V3WIr4 (Imm2)

This crystal was derived from VIr (Cmmm) by replacing 25% of the V by W in an ordered pattern.

How was it computed?
The geometry is from r2SCAN (our DFT code, 500 eV cutoff) under symmetry constraints. Single-point runs followed with RPA@r2SCAN (VASP). Values from the hybrid HSE06 (our DFT code) and PBEsol (VASP) follow a separate relaxation.

Computing times, on virtual CPUs of a shared Intel Xeon server
Method | k-points | One run
r2SCAN (our DFT code) | 9×9×9 | 3.4 min on 2 CPUs
PBEsol (VASP) | 9×9×9 | not given
HISS (our DFT code) | 7×7×7 | 7.5 min on 6 CPUs
HSE06 (our DFT code) | 7×7×7 | 2.6 min on 12 CPUs
RPA@r2SCAN (VASP) | n/a | not given
One run is the wall time to compute the 8-atom cell from scratch, at fixed geometry with those k-points, plus any analysis of its bands, orbitals and charges, which differs between methods. The RPA's time for a cell covers about twenty starts of its program, on the primitive cell and several k-meshes, which count as one run.

The RPA's numerical error is about 5 meV per atom in a crystal with a clear gap and 15 in one without, or at times three times that, so it doesn't resolve smaller differences. HSE06 tends to make a metal's bands too wide and its moments too large, so a GGA is often nearer to measurement. The density of states is a broadened average over interpolated bands, and can be 20% or more from the value at the Fermi level itself.

Where are the atoms?
The crystal is orthorhombic, Imm2 (No. 44), with a = 5.596 Å, b = 6.826 Å, c = 5.860 Å. Its sites are W 2a (0, 0, 0.801); V 2b (0, 1/2, 0.295), 2a (0, 0, 0.216), 2b (1/2, 0, 0.199); Ir 8e (0.250, 0.215, 0.497).

What does the calculation predict?
Formation energy (eV/atom): r2SCAN gives −0.486, HSE06 gives −0.584, PBEsol gives −0.432, RPA@r2SCAN gives −0.485
Volume per atom (Å³): r2SCAN gives 13.99, HSE06 gives 13.82, PBEsol gives 13.82
Density of states within 0.4 eV of E_F (states/eV per atom): r2SCAN gives 0.53, HSE06 gives 0.23, PBEsol gives 0.70

It has no band gap in r2SCAN, and the states at the Fermi level are mainly V d and Ir d. It has none in HISS or HSE06 either.

What is known of its stability?
At 0 K, the machine-learned potential PET-OMat-S finds no imaginary vibration in a supercell of 64 atoms. Its r2SCAN energy of mixing from VIr and WIr in the Cmmm structure is +7 meV/atom. In RPA@r2SCAN (VASP), at the r2SCAN geometry, this crystal's energy of mixing from VIr and WIr in the Cmmm structure is −2.9 meV/atom. Between two structures, the frozen 4f shell of W can add up to 5 meV per atom for each 1% by which their volumes differ.